Trigonal Zn3HgSeSTe2 from first principles

Zn3HgSeSTe2 was built from Cd3HgSe2Te2 (P3m1; itself made from CdTe by substitution) by making a 1 + 1 superlattice of Se and S (0001) planes, then replacing Cd by Zn.

VASP relaxed the cell in PBEsol, with PBE PAW potentials (S, Zn, Se, Te, Hg), a 500 eV cutoff, Gaussian smearing of 0.1 eV. That geometry also served for the hybrid PBE0 (VASP). A copy was also relaxed with the machine-learned potential MACE-MPA-0.

Computing times, on virtual CPUs of a shared server
Method | k-points | One run
PBEsol (VASP) | 10×10×3 | not given
r2SCAN+D3(BJ) (GPAW) | 10×10×3 | 18 min on 8 CPUs
PBE0 (VASP) | 6×6×2 | not given
MACE-MPA-0 | n/a | under 1 s on 1 CPU
One run is the wall time to compute the 8-atom cell from scratch, at fixed geometry with those k-points, plus any analysis of its bands, orbitals and charges, which differs between methods.

Spin-orbit coupling is left out of the properties listed below, though the crystal holds Hg and Te. The formation energy's elemental references include the S8 molecule.

data_Zn3HgSeSTe2
_symmetry_space_group_name_H-M 'P3m1'
_symmetry_Int_Tables_number 156
_cell_length_a 4.151
_cell_length_b 4.151
_cell_length_c 13.852
_cell_angle_alpha 90
_cell_angle_beta 90
_cell_angle_gamma 120
loop_
_atom_site_label
_atom_site_fract_x
_atom_site_fract_y
_atom_site_fract_z
S1 0.3333 0.6667 0.5673
Se1 0.3333 0.6667 0.0489
Zn1 0 0 0.9965
Zn2 0.3333 0.6667 0.7347
Zn3 0 0 0.5244
Te1 0 0 0.8065
Te2 0 0 0.3344
Hg1 0.3333 0.6667 0.2373

Band gap (eV): PBEsol gives 0.00, PBE0 gives 0.88
Formation energy (eV/atom): PBEsol gives −0.391, MACE-MPA-0 gives −0.446
Volume per atom (Å³): PBEsol gives 25.83, MACE-MPA-0 gives 27.47
Bulk modulus (GPa): MACE-MPA-0 gives 43

It has no band gap in PBEsol. The force field Stillinger-Weber disagrees on the bulk modulus, giving 75 GPa.

At 0 K, MACE-MPA-0 finds no imaginary vibration in a supercell of 32 atoms.